Relaxed structures: ZnS

The amount of Ga in ZnS was varied, by putting it in place of one Zn atom in cells of 36, 16 and 8 atoms. In each cell the atoms and the lattice relaxed.

Ga substituting for Zn in ZnS (P63mc), 5.56% Ga, spin-polarized, relaxed in PBEsol (GPAW):
{"group": "R3m", "cell": {"a": 11.393, "c": 18.702}, "sites": [["Ga", "3a", 0, 0, 0.2216], ["S", "3a", 0, 0, 0.0141], ["S", "3a", 0, 0, 0.3536], ["S", "3a", 0, 0, 0.6804], ["S", "9b", 0.2166, 0.4332, 0.8441], ["S", "9b", 0.2218, 0.4436, 0.1816], ["S", "9b", 0.2219, 0.1109, 0.8471], ["S", "18c", 0.0004, 0.3324, 0.3468], ["Zn", "3a", 0, 0, 0.5555], ["Zn", "3a", 0, 0, 0.8892], ["Zn", "9b", 0.2212, 0.4424, 0.7201], ["Zn", "9b", 0.2212, 0.4424, 0.0574], ["Zn", "9b", 0.2219, 0.1109, 0.7226], ["Zn", "18c", 0.0017, 0.3334, 0.556]]}

Ga substituting for Zn in ZnS (P63mc), 12.5% Ga, relaxed in PBEsol (GPAW):
16
Lattice="-1.9111 -6.2427 -3.3092 1.9103 -6.2427 3.3097 -3.8263 -0.0004 6.6217" pbc="T T T"
Zn -1.919 -6.228 -1.099
Zn -1.891 -9.399 1.092
S -1.819 -7.077 1.05
Zn -1.903 -3.088 1.099
S 0.002 -10.149 2.222
Ga -3.819 -6.303 2.205
Zn -0.008 -6.228 2.212
S -0.012 -3.906 2.197
Zn -3.833 -9.372 4.436
S -0.002 -6.994 4.414
Zn -3.847 -3.129 4.411
S -3.829 -7.048 4.522
S -1.899 -10.079 5.509
Zn -1.91 -6.21 5.515
S -1.916 -3.872 5.519
S -2.01 -7.048 7.674

Ga substituting for Zn in ZnS (P63mc), 25% Ga, relaxed in PBEsol (GPAW):
8
Lattice="1.9045 0 3.2988 1.9045 0 -3.2988 0 12.9225 0" pbc="T T T"
Ga 1.905 0.043 -1.1
S 1.905 2.603 -1.1
Zn 1.905 6.468 -1.1
S 1.905 8.802 -1.1
Zn 1.905 3.385 1.1
S 1.905 5.71 1.1
Zn 1.905 9.55 1.1
S 1.905 11.899 1.1
